Relaxed structures: WAl5

In WAl5, every W atom was replaced by Ti or Nb. Each began in the structure of WAl5, and the atoms and the lattice relaxed within its symmetry.

TiAl5 (P6322), spin-polarized, relaxed in r2SCAN:
{"group": "P6_322", "cell": {"a": 4.928, "c": 9.106}, "sites": [["Al", "2b", 0, 0, 0.25], ["Al", "2d", "1/3", "2/3", 0.75], ["Al", "6g", 0, 0.3344, 0.5], ["Ti", "2c", "1/3", "2/3", 0.25]]}

TiAl5 (P6322), spin-polarized, relaxed in PBEsol:
{"group": "P6_322", "cell": {"a": 4.955, "c": 9.01}, "sites": [["Al", "2b", 0, 0, 0.25], ["Al", "2d", "1/3", "2/3", 0.75], ["Al", "6g", 0, 0.3384, 0.5], ["Ti", "2c", "1/3", "2/3", 0.25]]}
